Relaxed structures: Y3Al2InN6

One point defect at a time was put into Y3Al2InN6: N vacancy (next to 1 In and 3 Y); Al vacancy; N interstitial. The perfect cell has 36 atoms. Its lattice was held, and the atoms relaxed.

A neutral N vacancy (next to 1 In and 3 Y) in Y3Al2InN6 (P31m), 36-atom cell, spin-polarized, relaxed in PBEsol (VASP):
{"group": "R3m", "cell": {"a": 10.63, "c": 16.318}, "sites": [["Al", "18c", 0.0015, 0.3303, 0.331], ["In", "3a", 0, 0, 0.011], ["In", "3a", 0, 0, 0.3282], ["In", "3a", 0, 0, 0.6688], ["N", "3a", 0, 0, 0.5373], ["N", "3a", 0, 0, 0.8788], ["N", "9b", 0.0721, 0.536, 0.6982], ["N", "9b", 0.0824, 0.5412, 0.0313], ["N", "9b", 0.0856, 0.5428, 0.3611], ["N", "18c", 0.0006, 0.3283, 0.2154], ["Y", "9b", 0.1055, 0.5528, 0.1714], ["Y", "9b", 0.1079, 0.5539, 0.5032], ["Y", "9b", 0.1103, 0.2207, 0.1689]]}

A neutral Al vacancy in Y3Al2InN6 (P31m), 36-atom cell, spin-polarized, relaxed in PBEsol (VASP):
{"group": "R3", "cell": {"a": 10.63, "c": 16.318}, "sites": [["Al", "3a", 0, 0, 0.6601], ["Al", "3a", 0, 0, 0.9988], ["Al", "9b", 0.0138, 0.3337, 0.6629], ["In", "9b", 0.0024, 0.6742, 0.0022], ["N", "3a", 0, 0, 0.2214], ["N", "3a", 0, 0, 0.5461], ["N", "3a", 0, 0, 0.8838], ["N", "9b", 0.0042, 0.6703, 0.8707], ["N", "9b", 0.0062, 0.3374, 0.5495], ["N", "9b", 0.0657, 0.5142, 0.0343], ["N", "9b", 0.0814, 0.207, 0.0324], ["N", "9b", 0.0937, 0.2094, 0.6919], ["Y", "9b", 0.1027, 0.2184, 0.1759], ["Y", "9b", 0.1048, 0.2174, 0.8331], ["Y", "9b", 0.1098, 0.2219, 0.5031]]}

A neutral N interstitial in Y3Al2InN6 (P31m), 36-atom cell, spin-polarized, relaxed in PBEsol (VASP):
37
Lattice="-5.3151 -3.0687 5.4394 -5.3151 3.0687 -5.4394 0 -6.1374 -5.4394" pbc="T T T"
N -5.285 -3.052 -7.546
Al -3.224 -6.078 -5.486
Al -8.795 -3.054 -5.461
Al -7.027 0.029 -5.503
In -10.589 -6.133 -5.442
In -5.237 -2.931 -5.398
N -8.721 -5.001 -4.978
N -1.761 -4.958 -4.954
N -5.292 0.803 -4.973
N -7.239 -1.896 -4.944
N -3.31 -1.891 -4.924
N -4.781 -5.087 -4.793
N -5.738 -6.007 -4.507
Y -8.794 -5.078 -2.684
Y -1.773 -5.062 -2.661
Y -5.26 1.003 -2.664
Y -7.115 -1.983 -2.631
Y -3.454 -1.94 -2.614
Y -5.262 -5.12 -2.376
N -5.28 -2.956 -2.058
N -8.873 -3.06 -1.955
N -3.449 -6.143 -1.862
N -1.727 -3.037 -1.93
N -7.045 0.052 -1.868
N -3.441 0.111 -1.885
N -7.108 -6.096 -1.839
Al -8.884 -3.096 -0.079
Al -7.056 -6.097 -0.009
Al -7.34 -0.117 -0.049
In -5.291 -2.893 0.077
N -5.261 -5.253 0.381
N -7.414 -1.993 0.421
N -3.208 -1.858 0.441
Y -5.293 -5.127 2.693
Y -3.456 -1.97 2.731
Y -7.038 -1.91 2.693
N -5.266 -3.041 3.266
